Relaxed structures from a DFT study of Cr on Si's site in Si3N4 (P63/m)

They can include metastable forms and reference structures, such as a clean host or a free molecule. Learned potentials proposed many of the starting structures, and made any amorphous part.

A periodic cell (CrN96Si71, charge +1, atomic moments summing to 0.9 μB), relaxed in r2SCAN:
168
Lattice="0 13.1731 0 11.4083 6.5866 0 -3.8028 6.5866 -11.6244" pbc="T T T"
N -2.41 8.533 -10.898
N 1.014 10.999 -10.899
N 3.801 10.976 -10.897
Si 5.394 11.643 -10.897
Si -2.173 11.681 -10.899
Si 2.421 12.015 -10.899
N -2.387 13.39 -10.899
N 5.219 13.379 -10.898
N 1.365 15.142 -10.901
Cr 7.353 15.843 -10.898
Si -0.216 15.853 -10.902
N -2.788 17.589 -10.898
N -0.004 17.568 -10.897
N 4.825 17.562 -10.897
N 7.598 17.606 -10.897
Si 1.586 18.243 -10.896
Si -1.385 18.604 -10.898
Si 6.174 18.639 -10.895
N 1.404 19.966 -10.895
N 5.175 21.732 -10.894
Si 3.588 22.433 -10.893
N -1.416 6.376 -9.439
Si -1.579 8.092 -9.417
N -0.002 8.781 -9.444
N 2.781 8.762 -9.441
Si 0.212 10.497 -9.445
N -1.377 11.203 -9.446
N 6.229 11.204 -9.443
N 2.397 12.966 -9.447
Si -2.422 14.338 -9.443
Si 5.134 14.301 -9.434
Si 2.194 14.687 -9.449
N 6.563 15.336 -9.38
N -1.02 15.353 -9.449
N 3.79 15.369 -9.449
Si 3.998 17.085 -9.439
N 2.425 17.795 -9.444
N 6.179 19.56 -9.441
Si 1.385 20.911 -9.442
Si 6.012 21.292 -9.44
N 7.605 21.959 -9.446
Si 7.815 23.676 -9.444
Si -1.386 5.427 -7.984
N -2.432 8.553 -7.981
Si 3.589 9.258 -7.988
N 1.014 10.999 -7.995
N 3.8 10.974 -7.992
Si 5.392 11.642 -7.987
Si -2.207 11.666 -7.992
Si 2.42 12.014 -7.992
N -2.396 13.384 -7.996
N 5.21 13.372 -7.984
N 1.371 15.142 -7.998
Si -0.212 15.849 -7.997
N -0.002 17.565 -7.99
N 4.821 17.572 -7.993
N 7.603 17.572 -8.008
Si 1.588 18.243 -7.988
Si 6.211 18.608 -7.988
N 1.406 19.966 -7.99
N 5.176 21.731 -7.989
N 8.621 24.17 -7.989
Si 7.409 15.862 -7.939
N -1.413 6.378 -6.533
Si 1.381 7.742 -6.537
Si -1.591 8.1 -6.523
N -0.004 8.781 -6.54
N 2.782 8.762 -6.536
Si 0.206 10.498 -6.541
Si 7.813 10.498 -6.536
N -1.381 11.202 -6.543
N 6.229 11.202 -6.535
N 2.393 12.964 -6.543
Si 5.182 14.328 -6.529
Si 2.21 14.688 -6.548
N -1.02 15.35 -6.548
N 3.801 15.366 -6.544
N 6.586 15.351 -6.515
Si 4.008 17.082 -6.535
N 2.427 17.791 -6.538
N 6.19 19.552 -6.539
Si 8.985 20.919 -6.541
Si 6.011 21.279 -6.535
N 7.603 21.955 -6.538
N -0.001 4.392 -5.08
Si 1.59 5.07 -5.085
Si -1.386 5.428 -5.081
N 1.406 6.793 -5.085
N 5.177 8.555 -5.084
Si 3.592 9.26 -5.085
N 1.013 10.997 -5.09
N 3.801 10.976 -5.086
N 8.622 10.994 -5.083
Si 5.392 11.653 -5.083
Si 2.419 12.014 -5.09
N 5.212 13.379 -5.08
N 1.376 15.142 -5.096
N 8.979 15.141 -5.076
Si -0.207 15.848 -5.105
Si 7.397 15.848 -5.065
N 4.816 17.582 -5.084
N 7.603 17.565 -5.089
Si 9.196 18.241 -5.087
Si 6.219 18.603 -5.085
N 9.015 19.966 -5.091
N -1.02 2.178 -3.656
N 2.423 4.616 -3.63
N 6.195 6.377 -3.633
Si 1.38 7.745 -3.635
Si 6.01 8.102 -3.632
N -0.002 8.782 -3.632
N 2.782 8.763 -3.634
N 7.603 8.78 -3.629
Si 0.207 10.499 -3.636
Si 7.811 10.496 -3.634
N 6.23 11.205 -3.629
N 2.39 12.965 -3.638
N 9.993 12.965 -3.627
Si 5.183 14.328 -3.628
Si 2.211 14.686 -3.648
Si 9.817 14.693 -3.625
N 6.584 15.349 -3.622
N 3.799 15.367 -3.632
Si 4.009 17.084 -3.631
N 10.03 17.788 -3.635
Si 8.984 20.916 -3.643
Si -0.196 2.689 -2.232
N -0.002 4.399 -2.161
Si 1.596 5.08 -2.181
Si 6.222 5.429 -2.182
N 1.407 6.797 -2.179
N 5.173 8.555 -2.181
Si 3.591 9.262 -2.184
N 1.015 10.997 -2.183
N 3.8 10.978 -2.18
N 8.624 10.985 -2.175
Si 5.39 11.656 -2.18
Si 2.417 12.013 -2.188
Si 10.013 12.021 -2.179
N 5.208 13.379 -2.176
N 1.371 15.14 -2.19
N 8.978 15.145 -2.174
Si 7.392 15.845 -2.172
N 4.817 17.585 -2.178
N 7.602 17.561 -2.178
Si 9.195 18.229 -2.183
N 9.013 19.959 -2.188
N 10.365 8.751 -0.791
Si 2.224 14.678 -0.754
Si 4.015 3.911 -0.728
N 2.426 4.616 -0.727
N 6.199 6.379 -0.727
Si 8.936 7.715 -0.738
Si 1.381 7.752 -0.732
Si 5.996 8.1 -0.728
N 0 8.786 -0.725
N 2.783 8.767 -0.73
N 7.591 8.782 -0.724
Si 0.21 10.503 -0.728
Si 7.801 10.498 -0.73
N 6.228 11.209 -0.724
N 2.386 12.963 -0.732
N 9.982 12.973 -0.726
Si 5.187 14.325 -0.723
Si 9.816 14.706 -0.724
N 6.583 15.349 -0.72
N 3.8 15.367 -0.727
N 10.031 17.79 -0.727

A periodic cell (CrN48Si35, charge +2), relaxed in HSE06:
84
Lattice="3.8028 -6.5866 5.8122 -7.6055 0 5.8122 -3.8028 -6.5866 -5.8122" pbc="T T T"
N -2.775 -8.781 -2.174
N -6.179 -6.377 -2.177
N -2.433 -4.621 -2.164
N -1.007 -10.996 -0.742
Si -3.603 -9.26 -0.73
N -5.173 -8.551 -0.724
N -9.031 -6.786 -0.723
N -1.411 -6.797 -0.722
Si -6.215 -5.433 -0.717
Si -1.585 -5.063 -0.702
N -4.825 -4.397 -0.715
N -1.372 -1.977 -0.729
Cr -0.232 -10.534 0.725
N -7.605 -8.777 0.735
N -2.768 -8.798 0.729
N 0.012 -8.813 0.722
Si -6.015 -8.103 0.725
Si -8.988 -7.748 0.725
Si -1.429 -7.718 0.729
N -6.197 -6.379 0.728
N -2.431 -4.618 0.735
Si -4.013 -3.906 0.744
N -3.796 -2.193 0.718
Si -2.2 -1.539 0.729
Si -2.485 -12.056 2.185
Si -5.403 -11.657 2.157
N -3.808 -10.973 2.18
N -1.009 -10.996 2.193
Si -3.605 -9.255 2.185
N -5.18 -8.552 2.179
N -9.04 -6.787 2.176
N -1.401 -6.796 2.178
Si -6.213 -5.433 2.178
Si 1.382 -5.424 2.174
Si -9.163 -5.077 2.238
Si -1.591 -5.06 2.184
N -7.605 -4.388 2.17
N -4.828 -4.401 2.184
N 0.003 -4.396 2.183
Si -7.376 -2.672 2.18
Si 0.216 -2.681 2.178
N -1.367 -1.972 2.183
N -6.236 -11.2 3.62
Si -7.794 -10.466 3.57
N -2.773 -8.772 3.628
N 0.005 -8.771 3.6
Si -6.007 -8.091 3.628
Si 1.609 -8.109 3.633
Si -9.003 -7.739 3.633
Si -1.384 -7.734 3.636
N -6.198 -6.377 3.632
N 1.436 -6.38 3.629
N -2.431 -4.616 3.63
Si -4.016 -3.908 3.633
N -6.588 -2.169 3.632
N -3.8 -2.191 3.638
Si -2.207 -1.529 3.634
Si -5.183 -1.158 3.628
Si -0.186 -10.47 3.691
N -7.607 -8.766 3.655
Si -5.361 -11.665 5.026
N -3.8 -10.973 5.088
Si -3.577 -9.257 5.085
N -5.18 -8.576 5.08
N -1.39 -6.788 5.084
Si 1.319 -5.469 5.08
Si -6.223 -5.425 5.079
Si -1.604 -5.066 5.08
N -7.606 -4.393 5.084
N -4.826 -4.407 5.08
N -0.002 -4.39 5.09
Si -7.388 -2.677 5.086
N -6.251 -11.193 6.538
N -2.782 -8.755 6.537
Si -5.95 -8.082 6.535
Si -1.372 -7.74 6.537
N -6.196 -6.385 6.536
N 1.434 -6.382 6.538
N -2.433 -4.612 6.53
Si -4.017 -3.904 6.52
N -6.585 -2.176 6.539
N -5.18 -8.581 7.987
N -1.393 -6.787 7.99
N -4.822 -4.404 7.978

A periodic cell (CrN48Si35, charge +1, net moment 1 μB), relaxed in HSE06:
84
Lattice="3.8028 -6.5866 5.8122 -7.6055 0 5.8122 -3.8028 -6.5866 -5.8122" pbc="T T T"
N -2.773 -8.772 -2.177
N -6.19 -6.383 -2.174
N -2.425 -4.612 -2.173
N -1.03 -10.998 -0.773
Si -3.595 -9.259 -0.731
N -5.17 -8.55 -0.724
N -9.012 -6.793 -0.732
N -1.418 -6.783 -0.727
Si -6.216 -5.43 -0.72
Si -1.583 -5.053 -0.717
N -4.817 -4.402 -0.712
N -1.369 -1.966 -0.732
Cr -0.242 -10.497 0.726
N -7.599 -8.776 0.729
N -2.771 -8.785 0.729
N -0.001 -8.751 0.724
Si -6.01 -8.1 0.726
Si -8.981 -7.739 0.724
Si -1.422 -7.706 0.727
N -6.191 -6.377 0.728
N -2.423 -4.607 0.731
Si -4.009 -3.904 0.739
N -3.794 -2.19 0.72
Si -2.2 -1.525 0.726
Si -2.463 -12.041 2.189
Si -5.401 -11.655 2.167
N -3.808 -10.974 2.177
N -1.031 -10.999 2.223
Si -3.597 -9.259 2.185
N -5.173 -8.549 2.18
N -9.018 -6.792 2.183
N -1.415 -6.784 2.181
Si -6.216 -5.428 2.179
Si 1.387 -5.421 2.174
Si -9.178 -5.073 2.203
Si -1.586 -5.052 2.183
N -7.601 -4.387 2.178
N -4.819 -4.404 2.182
N 0.007 -4.387 2.182
Si -7.381 -2.673 2.179
Si 0.219 -2.672 2.177
N -1.365 -1.966 2.18
N -6.231 -11.203 3.625
Si -7.797 -10.475 3.586
N -7.598 -8.769 3.648
N -2.773 -8.768 3.63
N 0.005 -8.771 3.612
Si -6.003 -8.091 3.632
Si 1.605 -8.104 3.627
Si -8.989 -7.737 3.634
Si -1.382 -7.733 3.633
N -6.193 -6.373 3.632
N 1.418 -6.381 3.624
N -2.425 -4.609 3.632
Si -4.012 -3.907 3.631
N -6.582 -2.17 3.63
N -3.795 -2.193 3.63
Si -2.204 -1.525 3.634
Si -5.176 -1.157 3.627
Si -0.191 -10.477 3.676
Si -5.376 -11.663 5.061
N -3.797 -10.976 5.082
Si -3.581 -9.261 5.086
N -5.168 -8.555 5.081
N -1.399 -6.788 5.084
Si 1.34 -5.452 5.075
Si -6.219 -5.422 5.081
Si -1.599 -5.064 5.083
N -7.6 -4.385 5.086
N -4.821 -4.403 5.078
N -0.004 -4.387 5.089
Si -7.386 -2.669 5.084
N -6.214 -11.218 6.537
N -2.778 -8.758 6.536
Si -5.969 -8.084 6.535
Si -1.373 -7.739 6.537
N -6.185 -6.373 6.535
N 1.428 -6.375 6.537
N -2.431 -4.613 6.533
Si -4.013 -3.903 6.522
N -6.58 -2.17 6.537
N -5.169 -8.558 7.988
N -1.396 -6.788 7.989
N -4.818 -4.399 7.975

A periodic cell (CrN48Si35, net moment 2 μB), relaxed in HSE06:
84
Lattice="3.8028 -6.5866 5.8122 -7.6055 0 5.8122 -3.8028 -6.5866 -5.8122" pbc="T T T"
N -2.78 -8.762 -2.179
N -6.223 -6.401 -2.163
N -2.416 -4.603 -2.174
N -1.053 -11.034 -0.822
Si -3.586 -9.275 -0.731
N -5.166 -8.557 -0.721
N -9.013 -6.794 -0.732
N -1.428 -6.779 -0.731
Si -6.222 -5.438 -0.72
Si -1.585 -5.052 -0.724
N -4.813 -4.427 -0.697
N -1.371 -1.968 -0.73
Cr -0.257 -10.453 0.727
N -7.602 -8.779 0.721
N -2.758 -8.791 0.726
N 0.015 -8.688 0.726
Si -6.009 -8.109 0.728
Si -8.982 -7.735 0.725
Si -1.404 -7.703 0.727
N -6.197 -6.385 0.733
N -2.417 -4.607 0.733
Si -4.007 -3.914 0.741
N -3.799 -2.199 0.727
Si -2.208 -1.522 0.726
Si -2.444 -12.039 2.196
Si -5.4 -11.657 2.172
N -3.812 -10.985 2.174
Si -3.586 -9.275 2.184
N -5.166 -8.555 2.178
N -9.013 -6.793 2.184
N -1.432 -6.781 2.187
Si -6.221 -5.434 2.182
Si 1.388 -5.425 2.176
Si -9.19 -5.067 2.185
Si -1.586 -5.054 2.187
N -7.597 -4.393 2.189
N -4.816 -4.418 2.185
N 0.007 -4.387 2.182
Si -7.386 -2.679 2.181
Si 0.217 -2.671 2.179
N -1.369 -1.968 2.181
N -1.051 -11.041 2.273
N -6.225 -11.201 3.624
Si -7.813 -10.503 3.601
N -7.6 -8.783 3.632
N -2.78 -8.768 3.633
N -0.003 -8.793 3.633
Si -6.007 -8.107 3.631
Si 1.588 -8.117 3.627
Si -8.983 -7.743 3.633
Si -1.379 -7.746 3.632
N -6.194 -6.382 3.634
N 1.379 -6.399 3.613
N -2.425 -4.609 3.635
Si -4.01 -3.91 3.629
N -6.58 -2.174 3.632
N -3.799 -2.2 3.628
Si -2.208 -1.53 3.638
Si -5.176 -1.156 3.63
Si -0.21 -10.512 3.665
Si -5.388 -11.656 5.077
N -3.795 -10.98 5.078
Si -3.583 -9.268 5.086
N -5.163 -8.549 5.083
N -1.412 -6.796 5.084
Si 1.359 -5.451 5.068
Si -6.217 -5.422 5.08
Si -1.598 -5.071 5.085
N -7.599 -4.385 5.089
N -4.819 -4.404 5.073
N -0.01 -4.399 5.087
Si -7.389 -2.669 5.084
N -6.198 -11.211 6.537
N -2.778 -8.767 6.54
Si -5.975 -8.076 6.535
Si -1.376 -7.746 6.537
N -6.166 -6.359 6.532
N 1.406 -6.384 6.537
N -2.434 -4.621 6.533
Si -4.013 -3.907 6.522
N -6.584 -2.168 6.538
N -5.165 -8.551 7.989
N -1.41 -6.795 7.988
N -4.818 -4.406 7.966

A periodic cell (CrN48Si35, charge -1, net moment 3 μB), relaxed in HSE06:
84
Lattice="3.8028 -6.5866 5.8122 -7.6055 0 5.8122 -3.8028 -6.5866 -5.8122" pbc="T T T"
N -2.785 -8.749 -2.179
N -2.405 -4.593 -2.168
N -6.249 -6.417 -2.146
Si -4.015 -3.929 -2.128
N -1.105 -11.025 -0.932
Si -3.576 -9.281 -0.728
N -5.161 -8.561 -0.719
N -9.004 -6.798 -0.74
N -1.438 -6.773 -0.729
Si -6.213 -5.435 -0.716
Si -1.581 -5.051 -0.724
N -4.799 -4.434 -0.662
N -1.368 -1.955 -0.733
Cr -0.309 -10.526 0.728
N -7.597 -8.777 0.709
N -2.753 -8.796 0.728
N 0.01 -8.664 0.731
Si -6.004 -8.108 0.73
Si -8.977 -7.727 0.725
Si -1.374 -7.715 0.73
N -6.196 -6.386 0.739
N -2.402 -4.593 0.739
N -3.791 -2.19 0.736
Si -2.201 -1.503 0.725
Si -3.995 -3.91 0.754
Si -2.443 -12.031 2.222
Si -5.405 -11.658 2.172
N -3.823 -10.988 2.17
Si -3.58 -9.281 2.183
N -5.162 -8.555 2.179
N -9.001 -6.795 2.19
N -1.449 -6.775 2.19
Si -6.219 -5.434 2.186
Si 1.4 -5.425 2.169
Si -9.193 -5.063 2.176
Si -1.577 -5.054 2.189
N -7.589 -4.392 2.198
N -4.809 -4.422 2.189
N 0.015 -4.383 2.184
Si -7.391 -2.679 2.18
Si 0.221 -2.666 2.181
N -1.366 -1.959 2.182
N -1.097 -11.041 2.384
N -6.223 -11.201 3.618
Si -7.817 -10.5 3.584
N -7.596 -8.778 3.611
N -2.787 -8.757 3.633
Si -6.006 -8.111 3.636
Si 1.579 -8.125 3.615
Si -8.977 -7.74 3.639
Si -1.378 -7.746 3.629
N -6.187 -6.383 3.637
N 1.352 -6.414 3.594
N -2.421 -4.605 3.636
Si -4.007 -3.914 3.626
N -6.578 -2.173 3.63
N -3.798 -2.207 3.622
Si -2.209 -1.534 3.643
Si -5.171 -1.157 3.628
N -0.007 -8.795 3.661
Si 1.361 -5.443 5.038
Si -5.39 -11.653 5.084
N -3.786 -10.98 5.071
Si -3.587 -9.267 5.083
N -5.163 -8.551 5.085
N -1.419 -6.797 5.086
Si -6.214 -5.425 5.082
Si -1.599 -5.072 5.086
N -7.592 -4.381 5.093
N -4.817 -4.402 5.063
N -0.021 -4.402 5.083
Si -7.389 -2.664 5.084
N -6.174 -11.247 6.536
N -2.777 -8.77 6.539
Si -6.015 -8.091 6.534
Si -1.377 -7.748 6.535
N -6.154 -6.356 6.528
N 1.424 -6.363 6.535
N -2.435 -4.621 6.529
Si -4.011 -3.905 6.508
N -6.583 -2.16 6.538
N -4.81 -4.402 7.934
N -5.164 -8.553 7.985
N -1.412 -6.798 7.984

A periodic cell (CrN48Si35, charge -2, net moment 4 μB), relaxed in HSE06:
84
Lattice="3.8028 -6.5866 5.8122 -7.6055 0 5.8122 -3.8028 -6.5866 -5.8122" pbc="T T T"
N -2.796 -8.736 -2.178
N -2.393 -4.586 -2.18
N -6.282 -6.442 -2.145
N -1.18 -11.042 -0.954
Si -3.575 -9.286 -0.723
N -5.169 -8.568 -0.72
N -8.994 -6.8 -0.741
N -1.449 -6.763 -0.732
Si -6.195 -5.441 -0.734
Si -1.582 -5.046 -0.733
N -4.771 -4.463 -0.668
N -1.373 -1.957 -0.736
Cr -0.253 -10.504 0.727
N -7.599 -8.774 0.708
N -2.78 -8.752 0.726
N 0.037 -8.59 0.734
Si -6.005 -8.109 0.732
Si -8.975 -7.718 0.728
Si -1.368 -7.711 0.729
N -6.189 -6.387 0.735
N -2.388 -4.586 0.738
Si -3.987 -3.924 0.744
N -3.799 -2.206 0.733
Si -2.214 -1.511 0.72
Si -2.474 -12.041 2.215
Si -5.425 -11.659 2.177
N -3.851 -10.987 2.156
Si -3.579 -9.283 2.176
N -5.17 -8.56 2.183
N -8.986 -6.798 2.198
N -1.462 -6.766 2.192
Si -6.201 -5.442 2.187
Si 1.409 -5.417 2.183
Si -9.158 -5.057 2.172
Si -1.573 -5.051 2.192
N -7.55 -4.392 2.232
N -4.791 -4.437 2.185
N 0.017 -4.378 2.189
Si -7.384 -2.68 2.182
Si 0.22 -2.662 2.183
N -1.372 -1.965 2.177
N -1.16 -11.075 2.409
N -6.228 -11.207 3.63
Si -7.833 -10.512 3.63
Si -0.222 -10.541 3.644
N -7.6 -8.784 3.626
N -2.79 -8.748 3.627
Si -6.01 -8.119 3.646
Si 1.566 -8.134 3.607
Si -1.376 -7.75 3.619
Si -8.976 -7.741 3.646
N -6.178 -6.386 3.642
N 1.312 -6.431 3.587
N -2.425 -4.606 3.637
Si -4.006 -3.915 3.623
N -6.575 -2.168 3.635
N -3.803 -2.214 3.61
Si -2.215 -1.544 3.642
Si -5.168 -1.155 3.63
N -0.017 -8.812 3.657
N -3.749 -10.979 5.033
Si 1.33 -5.453 5.043
Si -5.357 -11.645 5.088
Si -3.579 -9.269 5.078
N -5.146 -8.54 5.086
N -1.429 -6.803 5.082
Si -6.208 -5.418 5.085
Si -1.615 -5.078 5.091
N -7.59 -4.377 5.099
N -4.821 -4.385 5.058
N -0.049 -4.402 5.091
Si -7.391 -2.659 5.084
N -6.039 -11.217 6.537
N -2.77 -8.777 6.538
Si -6.001 -8.066 6.536
Si -1.375 -7.751 6.533
N 1.362 -6.389 6.534
N -6.108 -6.325 6.532
N -2.458 -4.636 6.531
Si -4.021 -3.901 6.516
N -6.586 -2.15 6.539
N -4.809 -4.389 7.947
N -5.146 -8.539 7.989
N -1.423 -6.802 7.983

A periodic cell (CrN48Si35, charge -3, net moment 5 μB), relaxed in HSE06:
84
Lattice="3.8028 -6.5866 5.8122 -7.6055 0 5.8122 -3.8028 -6.5866 -5.8122" pbc="T T T"
N -2.818 -8.705 -2.188
N -6.259 -6.446 -2.158
N -2.39 -4.594 -2.179
N -1.302 -10.903 -1.003
Si -6.17 -5.436 -0.75
Si -3.559 -9.3 -0.725
N -5.17 -8.58 -0.725
N -8.985 -6.8 -0.747
N -1.443 -6.772 -0.728
Si -1.583 -5.059 -0.73
N -4.745 -4.466 -0.668
N -1.37 -1.958 -0.731
Cr -0.238 -10.744 0.713
N -7.597 -8.768 0.7
N -2.814 -8.728 0.727
N 0.02 -8.633 0.743
Si -5.998 -8.109 0.727
Si -8.972 -7.709 0.727
Si -1.355 -7.75 0.73
N -6.175 -6.382 0.728
N -2.379 -4.59 0.744
Si -3.974 -3.928 0.742
N -3.797 -2.208 0.738
Si -2.215 -1.504 0.72
N -3.878 -10.995 2.146
Si -2.476 -12.021 2.21
Si -5.447 -11.664 2.175
Si -3.573 -9.295 2.175
N -5.173 -8.566 2.181
N -8.978 -6.797 2.198
N -1.454 -6.773 2.192
Si -6.188 -5.443 2.188
Si 1.421 -5.417 2.188
Si -9.138 -5.053 2.173
Si -1.566 -5.063 2.194
N -4.779 -4.439 2.181
N 0.022 -4.378 2.196
Si -7.387 -2.682 2.185
Si 0.218 -2.659 2.18
N -1.378 -1.976 2.171
N -7.523 -4.391 2.265
N -1.258 -10.962 2.459
N -6.244 -11.222 3.632
Si -7.838 -10.489 3.648
Si -0.214 -10.521 3.628
N -7.595 -8.766 3.609
N -2.809 -8.72 3.63
Si -6.005 -8.119 3.644
Si 1.573 -8.127 3.61
Si -1.379 -7.752 3.618
Si -8.98 -7.739 3.647
N -6.159 -6.385 3.644
N 1.34 -6.423 3.6
N -2.432 -4.617 3.635
Si -4.007 -3.916 3.623
N -6.576 -2.166 3.64
N -3.802 -2.215 3.607
Si -2.211 -1.547 3.641
Si -5.169 -1.157 3.63
N -0.008 -8.794 3.679
N -3.72 -10.978 4.995
Si 1.327 -5.429 5.049
Si -5.338 -11.639 5.084
Si -3.586 -9.268 5.075
N -5.151 -8.543 5.086
N -1.437 -6.808 5.086
Si -6.207 -5.427 5.094
Si -1.631 -5.085 5.094
N -7.59 -4.382 5.108
N -4.827 -4.38 5.058
N -0.078 -4.408 5.096
Si -7.39 -2.663 5.088
N -5.91 -11.159 6.536
N -2.771 -8.782 6.539
Si -6.038 -8.104 6.54
Si -1.375 -7.757 6.534
N 1.341 -6.387 6.533
N -6.1 -6.337 6.539
N -2.48 -4.648 6.528
Si -4.028 -3.893 6.518
N -6.58 -2.151 6.538
N -4.807 -4.379 7.947
N -5.143 -8.537 7.996
N -1.432 -6.808 7.983

A periodic cell (CrN48Si35, charge -4, net moment 4 μB), relaxed in HSE06:
84
Lattice="3.8028 -6.5866 5.8122 -7.6055 0 5.8122 -3.8028 -6.5866 -5.8122" pbc="T T T"
N -2.792 -8.731 -2.178
N -6.211 -6.415 -2.203
N -2.25 -4.517 -2.085
N -1.15 -11.018 -0.859
N -8.972 -6.814 -0.752
Si -6.154 -5.423 -0.774
N -4.713 -4.5 -0.778
Si -3.578 -9.269 -0.714
N -5.186 -8.582 -0.742
N -1.394 -6.784 -0.716
Si -1.514 -5.065 -0.693
N -1.349 -1.954 -0.724
N -7.588 -8.771 0.708
N -2.827 -8.695 0.7
Si -1.353 -7.77 0.733
Si -8.957 -7.707 0.738
N -6.172 -6.392 0.705
Si -3.968 -3.958 0.657
N -3.791 -2.228 0.723
Si -2.212 -1.514 0.716
N 0.005 -8.695 0.753
Si -5.959 -8.13 0.756
N -2.364 -4.604 0.752
Cr -0.307 -10.788 1.069
N -4.016 -11.079 2.097
N -4.777 -4.442 2.136
Si -2.553 -11.989 2.183
Si -3.341 -9.473 2.213
N -5.128 -8.618 2.178
N -8.984 -6.792 2.205
N -1.419 -6.786 2.197
Si -6.2 -5.448 2.163
Si 1.411 -5.444 2.177
Si -1.563 -5.082 2.198
Si -9.224 -5.035 2.198
N -7.551 -4.408 2.215
N 0.025 -4.389 2.199
Si -7.394 -2.705 2.187
Si 0.232 -2.669 2.187
N -1.367 -1.984 2.168
N -1.794 -10.493 2.439
Si -0.193 -10.593 3.386
N -6.283 -11.258 3.644
N -7.592 -8.787 3.617
Si -5.972 -8.154 3.607
Si 1.558 -8.158 3.618
Si -1.37 -7.763 3.642
N -6.147 -6.401 3.624
N 1.352 -6.43 3.599
N -2.423 -4.627 3.636
Si -3.999 -3.925 3.59
N -6.577 -2.198 3.646
N -3.794 -2.215 3.594
Si -2.205 -1.531 3.624
Si -5.179 -1.182 3.63
Si -7.857 -10.508 3.678
N -0.013 -8.815 3.669
N -2.874 -8.59 3.694
Si -8.96 -7.738 3.652
N -3.73 -10.972 4.993
Si 1.356 -5.436 5.05
N -4.816 -4.381 5.037
Si -5.343 -11.65 5.075
Si -3.602 -9.246 5.081
N -5.191 -8.582 5.097
N -1.39 -6.798 5.106
Si -6.175 -5.453 5.081
Si -1.61 -5.083 5.101
N -0.045 -4.395 5.079
Si -7.378 -2.68 5.101
N -7.525 -4.395 5.16
N -6.017 -11.218 6.506
N -2.78 -8.791 6.545
Si -6.058 -8.142 6.543
Si -1.375 -7.781 6.529
N -6.095 -6.369 6.531
N 1.347 -6.395 6.528
N -2.53 -4.688 6.509
Si -4.046 -3.889 6.515
N -6.566 -2.153 6.547
N -5.15 -8.554 7.996
N -1.48 -6.853 7.985
Si -1.74 -5.13 7.983
N -4.826 -4.383 7.964

A periodic cell (CrN48Si35, charge +2), relaxed in DD-RSH-CAM:
84
Lattice="3.8028 -6.5866 5.8122 -7.6055 0 5.8122 -3.8028 -6.5866 -5.8122" pbc="T T T"
N -2.78 -8.782 -2.176
N -6.181 -6.371 -2.185
N -2.425 -4.624 -2.16
N -0.996 -10.993 -0.728
Si -3.61 -9.256 -0.732
N -5.181 -8.548 -0.725
N -9.03 -6.79 -0.725
N -1.408 -6.803 -0.718
Si -6.211 -5.43 -0.722
Si -1.58 -5.069 -0.698
N -4.819 -4.397 -0.719
N -1.376 -1.976 -0.731
Cr -0.225 -10.538 0.726
N -7.606 -8.771 0.733
N -2.786 -8.786 0.728
N 0.013 -8.828 0.724
Si -6.016 -8.097 0.725
Si -8.992 -7.749 0.726
Si -1.438 -7.728 0.73
N -6.194 -6.373 0.724
N -2.426 -4.623 0.737
Si -4.006 -3.909 0.743
N -3.801 -2.196 0.719
Si -2.206 -1.542 0.726
Si -2.487 -12.055 2.175
Si -5.4 -11.665 2.153
N -3.808 -10.972 2.181
N -0.997 -10.993 2.181
Si -3.61 -9.253 2.185
N -5.184 -8.549 2.182
N -9.037 -6.792 2.181
N -1.401 -6.803 2.175
Si -6.209 -5.429 2.176
Si 1.385 -5.418 2.178
Si -9.161 -5.083 2.243
Si -1.586 -5.066 2.185
N -7.606 -4.391 2.17
N -4.822 -4.4 2.183
N 0.004 -4.395 2.183
Si -7.384 -2.674 2.18
Si 0.209 -2.679 2.176
N -1.373 -1.972 2.18
N -6.229 -11.204 3.616
Si -7.782 -10.464 3.572
N -2.78 -8.776 3.631
N 0.008 -8.769 3.604
Si -6.008 -8.084 3.631
Si 1.608 -8.099 3.634
Si -9.005 -7.746 3.638
Si -1.388 -7.742 3.632
N -6.195 -6.37 3.631
N 1.437 -6.369 3.637
N -2.426 -4.621 3.63
Si -4.008 -3.905 3.632
N -6.592 -2.176 3.631
N -3.801 -2.186 3.637
Si -2.208 -1.525 3.63
Si -5.19 -1.163 3.627
Si -0.172 -10.466 3.691
N -7.605 -8.765 3.653
Si -5.361 -11.671 5.024
N -3.803 -10.978 5.089
Si -3.585 -9.26 5.086
N -5.179 -8.564 5.084
N -1.396 -6.797 5.08
Si 1.317 -5.467 5.092
Si -6.218 -5.419 5.08
Si -1.601 -5.073 5.077
N -7.604 -4.393 5.086
N -4.819 -4.403 5.081
N -0.003 -4.387 5.089
Si -7.394 -2.676 5.087
N -6.251 -11.185 6.54
N -2.787 -8.76 6.537
Si -5.95 -8.073 6.537
Si -1.379 -7.747 6.534
N -6.191 -6.376 6.539
N 1.417 -6.391 6.539
N -2.428 -4.616 6.527
Si -4.008 -3.9 6.521
N -6.588 -2.178 6.539
N -5.179 -8.567 7.988
N -1.398 -6.795 7.988
N -4.816 -4.4 7.98
